Crystal record: Ti2Mo3S10 (Cm)

The starting structure is that of MoS2 (R3m), with 2/5 of the Mo replaced by Ti in one ordered arrangement.

Structure relaxed by r2SCAN+D3(BJ) in our DFT code. Also run on that structure: the hybrid HSE06+D3(BJ) (our DFT code). Relaxed separately: rVV10 (our DFT code).

Computing times, on virtual CPUs of a shared AMD EPYC server
Method | k-points | One run
r2SCAN+D3(BJ) (our DFT code) | 9×9×3 | 90 s on 2 CPUs
r2SCAN+D3(BJ) (VASP) | 9×9×3 | not given
rVV10 (our DFT code) | 9×9×3 | 93 s on 1 CPU
r2SCAN (our DFT code) | 9×9×3 | 2 min on 1 CPU
HLE17 (VASP) | 9×9×3 | not given
HSE06+D3(BJ) (our DFT code) | 9×9×3 | 1.8 min on 12 CPUs
One run is the wall time to compute the 15-atom cell from scratch, at fixed geometry with those k-points, plus any analysis of its bands, orbitals and charges, which differs between methods.

The formation energy's elemental references include the S8 molecule. HSE06+D3(BJ) tends to make a metal's bands too wide and its moments too large, so a GGA is often nearer to measurement. The density of states is a broadened average over interpolated bands, and can be 20% or more from the value at the Fermi level itself.

The crystal is monoclinic (Cm). Its primitive cell in POSCAR format:
Ti2Mo3S10
1.0
0 -3.2322 0
-7.5885 1.6161 0.3795
0.5652 0 -11.0916
S Ti Mo
10 2 3
Direct
0.4168 0.8335 0.4225
0.2448 0.4895 0.2507
0.6169 0.2339 0.0154
0.4516 0.9031 0.8475
0.8201 0.6401 0.6181
0.6481 0.2962 0.4465
0.0136 0.0273 0.2223
0.8458 0.6916 0.0534
0.2216 0.4432 0.8145
0.051 0.102 0.6438
0.998 0.9959 0.0009
0.6051 0.2102 0.7916
0.203 0.4059 0.5948
0.395 0.79 0.2066
0.7988 0.5976 0.4013

Property | Method and value
Formation energy (eV/atom) | r2SCAN+D3(BJ) gives −1.180, rVV10 gives −1.075
Volume per atom (Å³) | r2SCAN+D3(BJ) gives 18.09, rVV10 gives 18.70
Bulk modulus (GPa) | rVV10 gives 54
Density of states within 0.4 eV of E_F (states/eV per atom) | r2SCAN+D3(BJ) gives 0.30, HSE06+D3(BJ) gives 0.22, rVV10 gives 0.35

It has no band gap in r2SCAN+D3(BJ), and the states at the Fermi level are mainly Mo d, S p and Ti d. It has none in HSE06+D3(BJ) either.

At 0 K, rVV10 finds no imaginary vibration at the zone centre.